Crystal record: BaCuZnGa2 (I-4m2)

BaCuZnGa2 was derived from BaAuZnGa2 (I-4m2) by replacing Au by Cu.

Method
We optimised the atoms and lattice with plane-wave r2SCAN in our DFT code, keeping the symmetry. For comparison we relaxed it with the hybrid HSE06 (our DFT code).

Computing times, on virtual CPUs of a shared AMD EPYC server
Method | k-points | One run
r2SCAN (our DFT code) | 8×8×8 | 50 s on 1 CPU
rMS-RPBEl (VASP) | 8×8×8 | not given
r2SCAN+SOC (our DFT code) | 8×8×8 | 97 s on 1 CPU
HSE06 (our DFT code) | 7×7×7 | 60 s on 4 CPUs
One run is the wall time to compute the 5-atom cell from scratch, at fixed geometry with those k-points, plus any analysis of its bands, orbitals and charges, which differs between methods.

The plasma energy is the unscreened one, from the bands' slopes on the Fermi surface, which was sampled on a fine grid of its own, and not on the k-mesh. It is not the plasmon's energy, which is shifted by transitions between bands. Among metals that have been measured, Drude fits to optical data mostly come within 10% of such values for simple and noble metals. They are up to about 40% lower for transition metals and their compounds, and lower still for strongly correlated ones. The mean over directions is a root mean square. The product ρλ of resistivity and mean free path follows from the Fermi surface alone, which was sampled on a fine grid of its own, and not on the k-mesh. It assumes one mean free path λ for all electrons, and gives neither ρ nor λ by itself. The smaller it is, the less resistivity a thin film's or wire's surfaces add. As a guide to real films it is rough: among metals that have been measured, fits to resistivity against thickness match it for some, and are larger for most, at times tenfold. The mean over directions is a harmonic one. HSE06 tends to make a metal's bands too wide and its moments too large, so a GGA is often nearer to measurement.

Structure
{"space_group": "I-4m2 (No. 119)", "abc_angstrom": [4.5, 4.5, 10.493], "angles": [90, 90, 90], "sites": [["Zn", "2c", 0, 0.5, 0.25], ["Ga", "4e", 0, 0, 0.3673], ["Ba", "2a", 0, 0, 0], ["Cu", "2d", 0.5, 0, 0.25]]}

Properties
Property | r2SCAN | HSE06
Formation energy (eV/atom) | −0.306 | −0.288
Volume per atom (Å³) | 21.25 | 21.81
Drude plasma energy (mean over directions), in eV | 4.75 | n/a
Resistivity times mean free path, ρλ (mean over directions), in 10⁻¹⁶ Ω m² | 14.2 | n/a

It has no band gap in r2SCAN, and the states at the Fermi level are mainly Ga p. It has none in HSE06 either.

Stability
At 0 K, PBEsol in our DFT code finds an imaginary vibration in a supercell of 135 atoms, which may only come from too few k-points, though HSE06 finds no imaginary vibration at the zone centre.